Monoclinic Au2AgIn3Sn6 from first principles

This crystal was built from Au2CuIn3Sn6 (Cm; itself made from AuSn by substitution) by replacing Cu by Ag.

PBEsol: plane-wave DFT, gave the structure
MACE-MPA-0: machine-learned potential, relaxed for itself

Computing times, on virtual CPUs of a shared Intel Xeon (Granite Rapids) server
Method | k-points | One run
PBEsol | 7×6×7 | 4.6 min on 4 CPUs
r2SCAN | 7×6×7 | 3.7 min on 2 CPUs
MACE-MPA-0 | n/a | under 1 s on 1 CPU
One run is the wall time to compute the 12-atom cell from scratch, at fixed geometry with those k-points, plus any analysis of its bands, orbitals and charges, which differs between methods.

An atom moved by 1.6 Å as the cell relaxed, so its bonds may not be those that it was built with. The cell's proportions changed by 72% as it relaxed. The density of states is a broadened average over interpolated bands, and can be 20% or more from the value at the Fermi level itself. The k-mesh alone can make changes of about 3% in the density of states, so its trend here is hardly resolved.

The crystal is monoclinic (Cm). Its primitive cell in extended XYZ format, in Å:
12
Lattice="0 4.2183 0 -0.75 0 7.4369 9.2932 -2.1091 -1.3186" pbc="T T T"
Ag 4.437 0 6.529
In -0.285 0 4.083
In 1.677 2.109 2.645
In 2.632 2.109 5.608
Sn 7.593 0 0.538
Sn 6.304 2.109 5.264
Sn 5.4 2.109 1.736
Sn 4.106 0 3.641
Sn 2.897 0 0.723
Sn -0.224 2.109 6.604
Au 0.037 0 1.051
Au 7.017 0 3.323

Property | Method and value
Formation energy (eV/atom) | PBEsol gives −0.071, MACE-MPA-0 gives −0.044
Volume per atom (Å³) | PBEsol gives 23.95, MACE-MPA-0 gives 25.46
Density of states within 0.4 eV of E_F (states/eV per atom) | PBEsol gives 0.41

It has no band gap in PBEsol.

At 0 K, MACE-MPA-0 finds a vibration that is very soft or unstable.